Relaxed structures from a DFT study of interstitial As in MoS2 (R3m)

They can include metastable forms and reference structures, such as a clean host or a free molecule. Learned potentials proposed many of the starting structures, and made any amorphous part.

A periodic cell (AsMo16S32, charge -3, atomic moments summing to 1.8 μB), relaxed in r2SCAN+rVV10:
49
Lattice="6.3508 -3.6667 -6.1949 0 7.3333 -6.1949 6.3508 3.6667 6.1949" pbc="T T T"
As 7.932 5.036 -8.61
S 7.938 0.912 -7.66
S 6.222 3.491 -7.722
S 4.795 6.362 -7.738
Mo 4.733 -0.894 -6.169
Mo 7.938 4.195 -6.166
Mo 4.745 4.511 -6.168
Mo 1.589 4.562 -6.174
Mo 3.195 7.316 -6.199
Mo 12.689 7.317 -6.198
Mo 3.195 1.823 -6.134
Mo 6.233 1.763 -6.11
S 7.939 6.285 -4.902
S 6.313 -1.847 -4.668
S 4.805 6.405 -4.656
S 11.076 6.407 -4.656
S 7.942 0.897 -4.647
S 6.286 3.598 -4.567
S 9.594 3.601 -4.57
S 3.158 3.666 -4.586
S 1.591 6.412 -4.649
S 4.714 0.862 -4.53
S 7.937 -0.217 -1.852
S 9.552 1.949 -1.562
S 6.327 1.95 -1.563
S 3.192 1.831 -1.541
S 12.688 1.832 -1.539
S 4.8 4.566 -1.542
S 7.94 4.613 -1.496
S 11.078 4.565 -1.539
S 3.303 7.162 -1.53
S 6.379 7.301 -1.533
S 9.499 7.299 -1.531
S 4.737 10.034 -1.545
S 7.94 10.063 -1.543
Mo 6.331 0.125 -0.042
Mo 9.549 0.122 -0.043
Mo 1.592 2.715 0.016
Mo 4.795 2.774 0.025
Mo 7.94 2.769 0.038
Mo 4.785 8.184 0.023
Mo 3.295 5.432 0.081
Mo 6.336 5.491 0.059
S 3.22 1.817 1.528
S 6.369 1.835 1.599
S 9.51 1.832 1.598
S 7.939 4.589 1.607
S 6.368 7.334 1.605
S 4.814 4.533 1.66

A periodic cell (AsMo16S32, charge -3, atomic moments summing to 3.4 μB), relaxed in r2SCAN+rVV10:
49
Lattice="6.3508 -3.6667 -6.1949 0 7.3333 -6.1949 6.3508 3.6667 6.1949" pbc="T T T"
As 7.935 5.083 -8.598
S 4.768 6.357 -7.758
S 6.34 -1.843 -7.72
S 7.939 0.889 -7.68
S 6.233 3.494 -7.721
S 1.589 6.401 -7.725
Mo 4.732 -0.893 -6.17
Mo 7.939 4.208 -6.17
Mo 4.745 4.519 -6.172
Mo 1.59 4.563 -6.169
Mo 3.205 7.301 -6.187
Mo 12.678 7.302 -6.186
Mo 3.167 1.826 -6.144
Mo 6.276 1.763 -6.117
S 7.939 6.303 -4.915
S 6.301 -1.852 -4.657
S 4.715 0.875 -4.553
S 7.941 0.885 -4.64
S 6.288 3.595 -4.571
S 9.591 3.597 -4.572
S 3.162 3.663 -4.596
S 1.591 6.406 -4.634
S 4.802 6.387 -4.632
S 11.08 6.387 -4.632
S 7.938 -0.168 -1.84
S 6.319 1.948 -1.561
S 9.558 1.945 -1.56
S 4.762 10.026 -1.563
S 3.187 1.823 -1.527
S 4.793 4.574 -1.526
S 7.939 4.608 -1.519
S 11.085 4.573 -1.526
S 3.293 7.163 -1.527
S 6.379 7.304 -1.529
S 9.499 7.303 -1.529
Mo 6.272 0.108 -0.044
Mo 9.609 0.103 -0.044
Mo 1.591 2.713 0.026
Mo 4.795 2.774 0.024
Mo 7.939 2.781 0.027
Mo 4.785 8.188 0.022
Mo 3.253 5.432 0.076
Mo 6.364 5.494 0.05
S 3.229 1.813 1.539
S 6.372 1.838 1.588
S 9.506 1.835 1.587
S 4.813 4.543 1.64
S 7.94 4.583 1.608
S 6.367 7.33 1.598

A periodic cell (AsMo16S32, charge -1), relaxed in r2SCAN+rVV10:
49
Lattice="6.3508 -3.6667 -6.1949 0 7.3333 -6.1949 6.3508 3.6667 6.1949" pbc="T T T"
Mo 6.351 3.664 -12.374
S 7.395 4.32 -8.594
As 5.629 3.247 -8.127
S 7.927 0.921 -7.723
S 4.759 6.395 -7.725
S 11.119 6.413 -7.716
Mo 8.057 4.651 -6.258
Mo 7.934 -0.918 -6.178
Mo 6.306 1.742 -6.161
Mo 4.656 4.582 -6.156
Mo 3.171 7.319 -6.175
S 6.396 3.691 -4.784
S 6.319 -1.807 -4.664
S 1.591 6.375 -4.652
S 11.109 6.412 -4.659
S 4.727 0.896 -4.58
S 7.944 0.908 -4.608
S 3.136 3.64 -4.576
S 9.527 3.66 -4.627
S 4.76 6.422 -4.608
S 7.936 6.42 -4.628
S 8.006 -0.754 -1.51
S 3.164 1.822 -1.531
S 6.337 1.844 -1.527
S 12.683 1.836 -1.531
S 9.503 1.854 -1.522
S 11.051 4.506 -1.523
S 4.77 4.558 -1.525
S 7.913 4.568 -1.503
S 3.346 7.296 -1.498
S 6.356 7.294 -1.524
S 9.421 7.313 -1.515
S 7.925 10.06 -1.531
Mo 6.343 0.008 0.014
Mo 4.754 2.735 0.03
Mo 11.071 2.736 0.04
Mo 3.188 5.477 0.022
Mo 4.816 8.225 0.048
Mo 7.901 8.214 0.042
Mo 9.539 0.052 0.051
Mo 7.918 2.744 0.051
Mo 6.338 5.476 0.052
Mo 9.493 5.479 0.054
S 3.165 1.822 1.577
S 6.327 1.819 1.594
S 9.507 1.842 1.627
S 4.744 4.556 1.595
S 7.914 4.562 1.61
S 6.351 7.302 1.623

A periodic cell (AsMo16S32, charge +1), relaxed in r2SCAN+rVV10:
49
Lattice="6.3508 -3.6667 -6.1949 0 7.3333 -6.1949 6.3508 3.6667 6.1949" pbc="T T T"
Mo 6.353 3.672 -12.36
As 6.349 2.304 -8.669
S 6.352 4.413 -8.103
S 6.35 -1.843 -7.716
Mo 6.35 1.692 -6.151
Mo 3.158 1.853 -6.163
Mo 9.545 1.854 -6.164
Mo 1.594 4.592 -6.173
Mo 4.759 4.636 -6.231
Mo 7.944 4.635 -6.229
Mo 11.11 4.592 -6.171
Mo 4.752 -0.949 -6.142
Mo 7.952 -0.948 -6.145
S 6.35 3.632 -4.759
S 6.354 -1.821 -4.637
S 4.73 0.902 -4.593
S 7.972 0.903 -4.594
S 3.206 3.692 -4.631
S 9.497 3.692 -4.63
S 1.63 6.428 -4.634
S 4.778 6.412 -4.617
S 7.923 6.411 -4.614
S 11.077 6.428 -4.632
S 1.59 -0.9 -1.523
S 11.111 -0.899 -1.52
S 4.738 -0.807 -1.537
S 7.967 -0.807 -1.535
S 9.508 1.849 -1.508
S 3.194 1.85 -1.512
S 6.352 1.872 -1.512
S 1.689 4.5 -1.509
S 11.011 4.496 -1.508
S 4.783 4.594 -1.516
S 7.919 4.592 -1.514
S 3.19 7.345 -1.543
S 6.35 7.347 -1.526
S 9.512 7.343 -1.543
Mo 3.191 0.031 0.031
Mo 6.353 0.041 0.041
Mo 9.513 0.031 0.034
Mo 6.352 5.512 0.035
Mo 4.772 2.772 0.055
Mo 7.932 2.771 0.057
S 3.195 1.838 1.615
S 9.508 1.838 1.619
S 6.35 1.854 1.614
S 4.767 4.611 1.6
S 7.935 4.611 1.602
S 6.353 7.339 1.578

A periodic cell (AsMo16S32, charge +1, atomic moments summing to 1.6 μB), relaxed in r2SCAN+rVV10:
49
Lattice="6.3508 -3.6667 -6.1949 0 7.3333 -6.1949 6.3508 3.6667 6.1949" pbc="T T T"
As 7.945 4.596 -9.14
S 7.941 0.936 -7.754
S 4.778 6.406 -7.754
S 6.274 3.622 -7.693
Mo 3.181 1.835 -6.202
Mo 6.337 1.803 -6.17
Mo 4.733 4.585 -6.167
Mo 7.941 4.582 -6.158
S 6.331 -1.815 -4.713
S 1.589 6.383 -4.717
S 4.744 0.896 -4.635
S 7.939 0.883 -4.634
S 3.153 3.657 -4.637
S 6.34 3.657 -4.62
S 9.54 3.656 -4.617
S 4.732 6.433 -4.633
S 7.94 6.433 -4.621
S 11.147 6.434 -4.631
S 3.191 1.841 -1.604
S 6.363 1.835 -1.573
S 9.518 1.834 -1.574
S 4.772 4.587 -1.575
S 7.939 4.584 -1.56
S 11.109 4.587 -1.577
S 6.346 7.322 -1.573
S 9.534 7.322 -1.575
S 4.75 10.071 -1.556
S 7.94 -0.825 -1.502
S 3.26 7.286 -1.493
Mo 3.175 -0.002 -0.054
Mo 1.589 2.751 -0.057
Mo 6.332 0.022 0.026
Mo 9.547 0.022 0.027
Mo 4.789 2.761 -0.042
Mo 7.941 2.75 -0.008
Mo 11.092 2.76 -0.044
Mo 3.194 5.468 0.027
Mo 6.349 5.502 -0.005
Mo 7.94 8.221 -0.044
Mo 4.798 8.251 0.031
S 3.198 1.852 1.48
S 7.941 4.584 1.546
S 6.348 1.859 1.559
S 9.534 1.861 1.56
S 4.786 4.562 1.563
S 6.379 7.323 1.561
S 7.939 2.729 4.588
S 6.339 5.506 4.591
Mo 6.353 3.664 6.143

A periodic cell (AsMo16S32, charge +3), relaxed in r2SCAN+rVV10:
49
Lattice="6.3508 -3.6667 -6.1949 0 7.3333 -6.1949 6.3508 3.6667 6.1949" pbc="T T T"
Mo 6.351 3.642 -12.357
As 4.754 4.568 -9.068
S 6.355 -1.85 -7.705
S 7.94 0.888 -7.698
S 6.419 3.6 -7.661
S 9.527 3.642 -7.708
S 7.954 6.405 -7.711
S 11.11 6.385 -7.711
Mo 4.761 -0.939 -6.155
Mo 7.96 -0.93 -6.151
Mo 9.52 7.308 -6.161
Mo 3.185 1.774 -6.132
Mo 6.337 1.775 -6.132
Mo 9.518 1.815 -6.141
Mo 1.556 4.588 -6.135
Mo 4.76 4.561 -6.117
Mo 7.963 4.588 -6.136
Mo 3.136 7.318 -6.133
Mo 6.383 7.318 -6.134
S 6.377 -1.845 -4.616
S 4.76 0.88 -4.568
S 7.946 0.891 -4.581
S 3.162 3.64 -4.59
S 6.359 3.642 -4.589
S 9.532 3.64 -4.583
S 1.573 6.397 -4.571
S 4.759 6.401 -4.589
S 7.947 6.398 -4.57
S 11.113 6.36 -4.625
S 4.759 -0.844 -1.471
S 3.172 1.821 -1.506
S 6.348 1.821 -1.506
S 9.517 1.816 -1.51
S 11.111 4.534 -1.512
S 4.76 4.56 -1.501
S 7.931 4.554 -1.503
S 6.342 7.309 -1.513
S 9.45 7.262 -1.466
S 7.917 10.071 -1.517
Mo 7.911 2.737 0.044
Mo 4.76 8.201 0.035
Mo 4.76 2.726 0.056
Mo 6.352 5.482 0.053
S 3.178 1.816 1.615
S 6.342 1.817 1.615
S 9.496 1.821 1.579
S 4.76 4.564 1.608
S 7.924 4.559 1.613
S 6.339 7.306 1.612

A periodic cell (AsMo16S32, charge -2, atomic moments summing to 0.9 μB), relaxed in r2SCAN+rVV10:
49
Lattice="6.3508 -3.6667 -6.1949 0 7.3333 -6.1949 6.3508 3.6667 6.1949" pbc="T T T"
As 7.932 5.044 -8.644
S 7.935 0.914 -7.669
S 6.233 3.509 -7.718
S 4.787 6.38 -7.746
S 11.088 6.375 -7.741
Mo 7.933 4.272 -6.161
Mo 4.754 4.546 -6.169
Mo 1.588 4.565 -6.175
Mo 3.191 7.317 -6.2
Mo 3.188 1.814 -6.138
Mo 6.244 1.77 -6.114
S 7.948 6.312 -4.828
S 6.315 -1.847 -4.669
S 7.938 0.9 -4.646
S 6.291 3.613 -4.57
S 9.587 3.609 -4.577
S 3.165 3.666 -4.596
S 1.588 6.41 -4.648
S 4.79 6.415 -4.642
S 11.087 6.409 -4.648
S 4.718 0.865 -4.538
S 7.944 -0.226 -1.861
S 3.182 1.829 -1.551
S 6.326 1.917 -1.555
S 9.555 1.929 -1.559
S 12.693 1.83 -1.549
S 4.799 4.556 -1.54
S 7.939 4.597 -1.502
S 11.081 4.562 -1.541
S 3.293 7.175 -1.519
S 6.374 7.302 -1.531
S 9.508 7.305 -1.525
S 7.937 10.064 -1.547
Mo 6.338 0.071 -0.025
Mo 9.546 0.095 -0.024
Mo 1.59 2.725 0.012
Mo 4.786 2.747 0.021
Mo 7.941 2.763 0.035
Mo 11.093 2.757 0.023
Mo 4.784 8.197 0.024
Mo 6.337 10.984 -0.006
Mo 3.281 5.431 0.077
Mo 6.345 5.483 0.055
S 3.212 1.816 1.528
S 6.366 1.82 1.595
S 9.517 1.83 1.599
S 7.939 4.577 1.605
S 6.367 7.33 1.602
S 4.811 4.527 1.65

A periodic cell (AsMo16S32, charge -2, atomic moments summing to 2.6 μB), relaxed in r2SCAN+rVV10:
49
Lattice="6.3508 -3.6667 -6.1949 0 7.3333 -6.1949 6.3508 3.6667 6.1949" pbc="T T T"
As 7.939 5.057 -8.62
S 7.939 0.889 -7.681
S 6.237 3.496 -7.714
S 4.784 6.367 -7.733
Mo 4.734 -0.896 -6.17
Mo 7.942 4.227 -6.168
Mo 4.744 4.513 -6.169
Mo 1.589 4.564 -6.17
Mo 3.189 7.307 -6.191
Mo 3.173 1.831 -6.138
Mo 6.277 1.761 -6.119
S 7.938 6.299 -4.889
S 6.305 -1.857 -4.66
S 4.812 6.399 -4.656
S 11.066 6.4 -4.657
S 4.72 0.873 -4.555
S 7.941 0.883 -4.641
S 6.294 3.594 -4.573
S 9.587 3.594 -4.573
S 3.161 3.666 -4.59
S 1.589 6.405 -4.637
S 7.937 -0.195 -1.871
S 6.326 1.954 -1.561
S 9.553 1.954 -1.561
S 3.19 1.823 -1.531
S 12.689 1.823 -1.53
S 4.796 4.572 -1.522
S 7.94 4.61 -1.509
S 11.084 4.572 -1.521
S 3.292 7.161 -1.52
S 6.38 7.303 -1.53
S 9.499 7.303 -1.529
S 4.743 10.034 -1.537
S 7.938 10.062 -1.54
Mo 6.335 0.118 -0.047
Mo 9.541 0.117 -0.048
Mo 1.59 2.708 0.022
Mo 4.795 2.772 0.025
Mo 7.94 2.774 0.035
Mo 4.785 8.179 0.025
Mo 6.341 10.973 0.005
Mo 3.253 5.427 0.075
Mo 6.358 5.498 0.056
S 3.226 1.81 1.535
S 6.37 1.83 1.592
S 9.509 1.829 1.591
S 4.81 4.541 1.639
S 7.94 4.587 1.611
S 6.368 7.333 1.605

A periodic cell (AsMo16S32, atomic moments summing to 0.8 μB), relaxed in r2SCAN+rVV10:
49
Lattice="6.3508 -3.6667 -6.1949 0 7.3333 -6.1949 6.3508 3.6667 6.1949" pbc="T T T"
Mo 6.352 3.673 -12.368
As 6.351 2.323 -8.675
S 6.349 4.406 -8.066
S 6.35 -1.824 -7.691
S 3.173 3.668 -7.741
Mo 3.162 1.845 -6.163
Mo 9.541 1.845 -6.163
Mo 1.597 4.596 -6.185
Mo 4.751 4.647 -6.226
Mo 7.951 4.647 -6.227
Mo 11.107 4.596 -6.184
Mo 6.352 1.672 -6.146
S 6.351 3.63 -4.769
S 1.63 6.434 -4.655
S 11.074 6.435 -4.654
S 6.352 -1.827 -4.63
S 4.725 0.901 -4.582
S 7.978 0.902 -4.583
S 3.2 3.696 -4.633
S 9.502 3.697 -4.634
S 4.776 6.419 -4.613
S 7.926 6.419 -4.614
S 1.592 -0.894 -1.536
S 11.11 -0.894 -1.535
S 4.738 -0.807 -1.542
S 7.965 -0.807 -1.541
S 3.201 1.852 -1.519
S 6.351 1.875 -1.508
S 9.502 1.852 -1.518
S 1.682 4.478 -1.496
S 11.02 4.478 -1.496
S 4.78 4.592 -1.517
S 7.922 4.592 -1.516
S 3.178 7.335 -1.547
S 6.351 7.346 -1.535
Mo 3.195 0.034 0.023
Mo 6.352 0.04 0.037
Mo 9.509 0.034 0.024
Mo 6.352 5.513 0.031
Mo 1.637 2.714 0.072
Mo 11.067 2.714 0.074
Mo 4.77 2.769 0.058
Mo 7.934 2.769 0.058
S 3.21 1.825 1.63
S 9.493 1.825 1.632
S 6.351 1.854 1.613
S 4.77 4.613 1.602
S 7.933 4.613 1.602
S 6.352 7.35 1.566

A periodic cell (AsMo16S32, charge +2, atomic moments summing to 0.8 μB), relaxed in r2SCAN+rVV10:
49
Lattice="6.3508 -3.6667 -6.1949 0 7.3333 -6.1949 6.3508 3.6667 6.1949" pbc="T T T"
Mo 6.355 3.651 -12.368
As 4.753 4.638 -9.069
S 4.761 0.9 -7.687
S 7.947 0.901 -7.708
S 9.528 3.648 -7.695
S 7.943 6.385 -7.708
S 11.111 6.387 -7.713
S 6.428 3.573 -7.64
S 4.76 6.459 -7.644
Mo 9.516 7.318 -6.173
Mo 3.156 1.771 -6.106
Mo 6.365 1.772 -6.105
Mo 9.52 1.814 -6.137
Mo 4.76 4.539 -6.105
Mo 11.11 4.546 -6.148
Mo 1.561 4.574 -6.119
Mo 7.959 4.574 -6.118
Mo 3.136 7.316 -6.133
Mo 6.384 7.316 -6.133
S 6.383 -1.827 -4.649
S 4.76 0.861 -4.563
S 7.963 0.872 -4.572
S 3.158 3.632 -4.564
S 6.362 3.632 -4.563
S 9.537 3.639 -4.572
S 1.568 6.406 -4.573
S 4.76 6.4 -4.586
S 7.953 6.407 -4.572
S 11.11 6.391 -4.626
S 0.007 1.82 -1.535
S 3.179 1.808 -1.523
S 6.34 1.808 -1.523
S 9.513 1.82 -1.536
S 4.76 4.569 -1.502
S 7.925 4.568 -1.514
S 6.342 7.314 -1.501
S 7.929 10.052 -1.515
S 9.444 7.24 -1.446
Mo 1.615 2.74 0.017
Mo 4.76 2.723 0.04
Mo 7.904 2.74 0.015
Mo 11.111 2.733 0.015
Mo 6.351 5.481 0.057
S 9.487 1.842 1.544
S 3.176 1.822 1.602
S 6.344 1.823 1.601
S 7.908 4.538 1.622
S 4.76 4.554 1.604
S 6.335 7.306 1.622

A periodic cell (AsMo16S32, charge +2, atomic moments summing to 0.8 μB), relaxed in r2SCAN+rVV10:
49
Lattice="6.3508 -3.6667 -6.1949 0 7.3333 -6.1949 6.3508 3.6667 6.1949" pbc="T T T"
S 7.858 0.913 -7.777
S 6.28 3.657 -7.77
S 9.454 3.66 -7.78
S 1.623 6.377 -7.691
S 10.963 6.373 -7.71
Mo 6.284 7.288 -6.258
Mo 7.883 -0.903 -6.191
Mo 6.282 1.828 -6.211
Mo 9.439 1.837 -6.245
Mo 11.057 4.544 -6.202
Mo 4.694 4.579 -6.212
Mo 7.874 4.582 -6.223
Mo 12.637 7.34 -6.174
S 9.445 3.65 -4.662
S 6.288 3.665 -4.661
S 7.85 6.401 -4.656
S 11.032 6.406 -4.655
S 6.283 -1.819 -4.635
S 4.696 0.924 -4.646
S 7.876 0.931 -4.65
S 3.122 3.647 -4.649
S 1.539 6.41 -4.641
S 4.728 6.401 -4.648
S 4.694 -0.938 -1.592
S 7.873 -0.934 -1.597
S 3.105 1.831 -1.574
S 6.28 1.813 -1.616
S 9.461 1.834 -1.581
S 4.687 4.595 -1.61
S 7.884 4.589 -1.604
S 11.052 4.581 -1.577
S 6.291 7.334 -1.588
S 9.462 7.323 -1.572
S 12.636 1.908 -1.532
Mo 7.873 2.746 -0.064
Mo 4.688 2.757 -0.064
Mo 6.284 5.5 -0.052
Mo 3.161 0.017 0.019
Mo 9.413 0.016 0.004
Mo 11.029 2.759 0.003
Mo 9.478 5.498 -0.035
Mo 7.866 8.212 0.004
S 6.279 1.781 1.436
S 9.432 1.844 1.547
S 4.677 4.61 1.484
S 7.885 4.589 1.495
S 3.131 1.857 1.551
S 6.28 7.308 1.552
As 6.28 3.457 3.275

A periodic cell (AsMo16S32, charge +1), relaxed in r2SCAN+rVV10:
49
Lattice="6.3508 -3.6667 -6.1949 0 7.3333 -6.1949 6.3508 3.6667 6.1949" pbc="T T T"
S 7.912 0.965 -7.762
S 6.351 3.684 -7.723
S 7.975 6.394 -7.711
S 9.423 3.612 -7.595
Mo 7.859 -0.875 -6.265
Mo 6.334 1.849 -6.177
Mo 1.572 4.592 -6.174
Mo 4.741 4.583 -6.216
Mo 6.389 -3.624 -6.132
Mo 9.495 1.773 -6.122
Mo 7.887 4.607 -6.107
Mo 11.103 4.583 -6.103
Mo 9.478 7.363 -6.113
S 4.737 6.425 -4.69
S 6.346 -1.78 -4.621
S 4.732 0.931 -4.634
S 7.881 0.885 -4.618
S 9.494 3.64 -4.567
S 3.165 3.677 -4.636
S 6.281 3.669 -4.596
S 1.635 6.433 -4.632
S 7.879 6.455 -4.575
S 11.119 6.452 -4.575
As 4.105 8.625 -2.918
S 4.777 -0.939 -1.612
S 6.384 1.824 -1.622
S 12.645 1.829 -1.567
S 3.14 1.852 -1.642
S 4.746 4.643 -1.573
S 7.92 4.608 -1.565
S 9.494 7.342 -1.561
S 7.888 10.066 -1.575
S 9.516 1.82 -1.543
S 11.097 4.596 -1.539
S 6.336 7.339 -1.501
S 11.105 -0.822 -1.405
Mo 3.165 -0.028 -0.096
Mo 4.794 2.777 -0.113
Mo 6.335 0.007 -0.021
Mo 7.938 2.765 -0.031
Mo 11.086 2.756 0.01
Mo 6.342 5.508 0.018
Mo 9.501 5.516 -0.001
S 3.15 1.871 1.287
S 6.34 1.861 1.491
S 9.493 1.892 1.589
S 4.779 4.529 1.56
S 7.93 4.582 1.556
S 6.358 7.326 1.603

A periodic cell (AsMo16S32, atomic moments summing to 0.8 μB), relaxed in r2SCAN+rVV10:
49
Lattice="6.3508 -3.6667 -6.1949 0 7.3333 -6.1949 6.3508 3.6667 6.1949" pbc="T T T"
As 7.98 3.804 -9.257
S 3.237 3.636 -7.774
S 4.857 6.369 -7.807
S 4.81 0.954 -7.748
S 7.973 1.022 -7.732
S 7.972 6.369 -7.713
S 9.629 3.648 -7.555
S 6.322 3.653 -7.572
Mo 3.207 1.83 -6.192
Mo 9.555 7.327 -6.204
Mo 6.379 1.813 -6.114
Mo 9.565 1.81 -6.105
Mo 4.731 4.599 -6.119
Mo 7.969 4.59 -6.071
S 1.62 6.446 -4.973
S 6.376 -1.846 -4.746
S 4.733 6.489 -4.67
S 11.21 6.492 -4.663
S 4.759 0.863 -4.622
S 7.966 0.855 -4.59
S 3.15 3.652 -4.626
S 7.969 6.471 -4.597
S 6.333 3.67 -4.546
S 9.603 3.67 -4.538
S 3.217 1.908 -1.674
S 6.397 1.813 -1.596
S 9.544 1.811 -1.595
S 7.968 4.592 -1.562
S 6.35 7.302 -1.573
S 4.733 10.031 -1.603
S 4.781 4.621 -1.547
Mo 3.265 0.044 -0.181
Mo 1.619 2.767 -0.067
Mo 4.809 2.756 -0.065
Mo 11.134 2.756 -0.068
Mo 7.972 8.181 -0.078
Mo 6.385 -0.007 -0.011
Mo 7.971 2.742 -0.038
Mo 6.384 5.497 0.009
Mo 4.862 8.265 0.088
S 3.214 1.821 1.449
S 6.38 1.842 1.521
S 9.563 1.844 1.521
S 7.974 4.554 1.547
S 4.833 4.526 1.58
S 6.448 7.32 1.576
S 7.97 2.716 4.512
S 6.375 5.572 4.52
Mo 6.325 3.711 6.016

A periodic cell (AsMo16S32, charge -1), relaxed in r2SCAN+rVV10:
49
Lattice="6.3508 -3.6667 -6.1949 0 7.3333 -6.1949 6.3508 3.6667 6.1949" pbc="T T T"
Mo 6.314 3.673 -12.333
S 6.306 3.69 -7.832
S 6.349 -1.835 -7.694
S 1.548 6.393 -7.625
Mo 6.329 1.833 -6.302
Mo 9.469 1.835 -6.258
Mo 4.719 4.607 -6.27
Mo 7.895 4.597 -6.281
Mo 11.077 4.611 -6.261
Mo 7.902 -0.894 -6.12
Mo 3.143 7.337 -6.096
S 4.679 0.976 -4.803
S 3.173 3.577 -4.754
S 7.88 0.987 -4.658
S 6.312 3.667 -4.735
S 9.472 3.685 -4.719
S 7.909 6.428 -4.724
S 11.027 6.414 -4.661
S 6.256 -1.794 -4.612
S 1.538 6.369 -4.573
S 4.771 6.39 -4.64
S 1.948 0.849 -3.147
S 7.872 4.602 -1.769
S 6.2 1.79 -1.675
S 9.586 1.779 -1.723
S 4.63 4.535 -1.661
S 11.174 4.538 -1.725
S 6.313 7.461 -1.676
S 9.475 7.467 -1.693
S 4.653 -0.861 -1.566
S 7.885 -0.904 -1.627
S 1.563 4.525 -1.591
S 3.136 7.342 -1.617
S 3.197 1.889 -1.367
Mo 7.91 2.632 -0.286
Mo 9.591 5.565 -0.298
Mo 6.186 5.588 -0.24
Mo 6.296 0.005 -0.061
Mo 9.504 0.005 -0.093
Mo 11.066 2.762 -0.066
Mo 4.777 2.79 0.044
Mo 7.897 8.222 0.01
As 7.88 4.593 1.098
S 9.432 1.861 1.411
S 6.43 1.853 1.464
S 4.763 4.675 1.481
S 6.276 7.286 1.469
S 3.182 1.879 1.64
S 4.785 2.786 4.608

A periodic cell (AsMo16S32, charge -2, atomic moments summing to 0.8 μB), relaxed in r2SCAN+rVV10:
49
Lattice="6.3508 -3.6667 -6.1949 0 7.3333 -6.1949 6.3508 3.6667 6.1949" pbc="T T T"
S 6.393 3.586 -7.81
S 7.995 6.335 -7.82
S 9.529 3.593 -7.614
Mo 4.742 4.523 -6.367
Mo 6.333 1.779 -6.195
Mo 7.915 4.556 -6.171
Mo 9.506 7.281 -6.197
Mo 7.912 -0.951 -6.134
Mo 1.578 4.564 -6.138
Mo 11.093 4.553 -6.071
Mo 9.415 1.849 -5.957
S 4.765 6.451 -5.001
S 6.262 3.648 -4.715
S 3.236 3.658 -4.689
S 7.894 6.404 -4.657
S 6.31 -1.884 -4.613
S 4.747 0.882 -4.627
S 1.594 6.412 -4.628
S 11.088 6.428 -4.596
S 7.81 0.851 -4.521
S 9.452 3.728 -4.491
S 4.841 5.522 -3.078
S 4.74 -0.904 -1.69
S 6.341 1.892 -1.562
S 9.429 7.256 -1.594
S 7.852 10.001 -1.597
S 9.493 1.814 -1.525
S 12.694 1.805 -1.523
S 3.153 1.879 -1.544
S 11.083 4.54 -1.543
S 1.639 4.566 -1.466
S 4.752 9.992 -1.509
S 7.838 4.583 -1.445
S 6.322 7.261 -1.385
As 4.738 4.525 -1.222
Mo 3.067 -0.004 -0.103
Mo 6.435 0.008 -0.135
Mo 11.096 2.712 0.014
Mo 9.503 5.452 0.021
Mo 6.335 10.954 0.012
Mo 7.921 2.722 0.063
Mo 4.757 2.561 0.153
Mo 6.418 5.509 0.269
S 3.095 1.711 1.619
S 6.403 1.7 1.619
S 9.527 1.777 1.575
S 4.734 4.484 1.718
S 8.027 4.513 1.693
S 6.372 7.395 1.722

A periodic cell (AsMo16S32, charge -1), relaxed in r2SCAN+rVV10:
49
Lattice="6.3508 -3.6667 -6.1949 0 7.3333 -6.1949 6.3508 3.6667 6.1949" pbc="T T T"
S 6.401 3.584 -7.808
S 7.989 6.343 -7.795
S 6.349 -1.856 -7.718
S 8.001 0.913 -7.637
S 9.53 3.584 -7.589
Mo 4.746 4.526 -6.374
Mo 6.328 1.782 -6.192
Mo 1.58 4.56 -6.158
Mo 7.911 4.559 -6.163
Mo 9.519 7.288 -6.192
Mo 12.675 7.288 -6.191
Mo 7.92 -0.948 -6.134
Mo 11.097 4.554 -6.063
Mo 9.429 1.845 -5.926
S 4.747 6.437 -4.994
S 3.236 3.651 -4.71
S 6.258 3.65 -4.714
S 1.607 6.412 -4.665
S 7.885 6.41 -4.668
S 6.314 -1.887 -4.622
S 4.748 0.881 -4.632
S 11.096 6.431 -4.589
S 7.806 0.849 -4.515
S 9.454 3.734 -4.481
S 4.754 5.481 -3.067
S 4.744 -0.914 -1.716
S 11.095 4.535 -1.554
S 9.438 7.251 -1.608
S 7.852 10.009 -1.597
S 9.492 1.812 -1.523
S 3.168 1.894 -1.541
S 6.323 1.894 -1.541
S 4.746 9.988 -1.51
S 7.841 4.581 -1.439
S 6.314 7.252 -1.389
As 4.749 4.545 -1.208
Mo 3.099 -0.004 -0.133
Mo 6.394 -0.004 -0.134
Mo 11.097 2.713 0.011
Mo 9.517 5.449 0.006
Mo 7.924 2.719 0.062
Mo 4.747 2.595 0.167
Mo 6.416 5.513 0.274
S 3.096 1.693 1.604
S 6.396 1.691 1.604
S 9.529 1.779 1.573
S 4.745 4.496 1.747
S 8.039 4.515 1.684
S 6.386 7.402 1.718

A periodic cell (AsMo16S32, atomic moments summing to 0.8 μB), relaxed in r2SCAN+rVV10:
49
Lattice="6.3508 -3.6667 -6.1949 0 7.3333 -6.1949 6.3508 3.6667 6.1949" pbc="T T T"
S 6.37 3.557 -7.767
S 4.702 6.326 -7.822
S 7.97 6.327 -7.791
S 7.937 0.878 -7.697
S 9.514 3.646 -7.613
Mo 4.737 4.428 -6.271
Mo 7.913 -0.972 -6.177
Mo 6.324 1.762 -6.165
Mo 9.512 7.279 -6.19
Mo 9.472 1.811 -6.092
Mo 7.884 4.539 -6.149
Mo 12.666 7.271 -6.131
Mo 1.619 4.558 -6.033
Mo 11.051 4.567 -5.997
S 4.717 6.318 -4.945
S 7.884 6.415 -4.679
S 6.324 -1.875 -4.607
S 4.746 0.839 -4.6
S 7.877 0.832 -4.584
S 3.229 3.588 -4.575
S 6.292 3.599 -4.632
S 1.597 6.434 -4.569
S 9.423 3.636 -4.513
S 11.06 6.44 -4.536
S 5.397 6.584 -3.087
As 4.736 4.64 -1.673
S 3.142 1.828 -1.576
S 6.329 1.833 -1.6
S 9.506 1.78 -1.544
S 12.67 1.754 -1.517
S 11.067 4.523 -1.512
S 7.861 4.558 -1.467
S 9.421 7.227 -1.519
S 4.756 9.97 -1.477
S 7.852 9.979 -1.516
S 6.342 7.313 -1.196
Mo 3.083 -0.027 -0.067
Mo 6.363 -0.045 -0.128
Mo 4.742 2.665 0.015
Mo 7.909 2.685 0.014
Mo 11.084 2.687 0.025
Mo 9.486 5.425 0.069
Mo 6.344 5.428 0.189
S 6.326 1.712 1.527
S 3.151 1.756 1.55
S 9.493 1.769 1.569
S 4.7 4.472 1.615
S 7.951 4.451 1.654
S 6.346 7.304 1.745
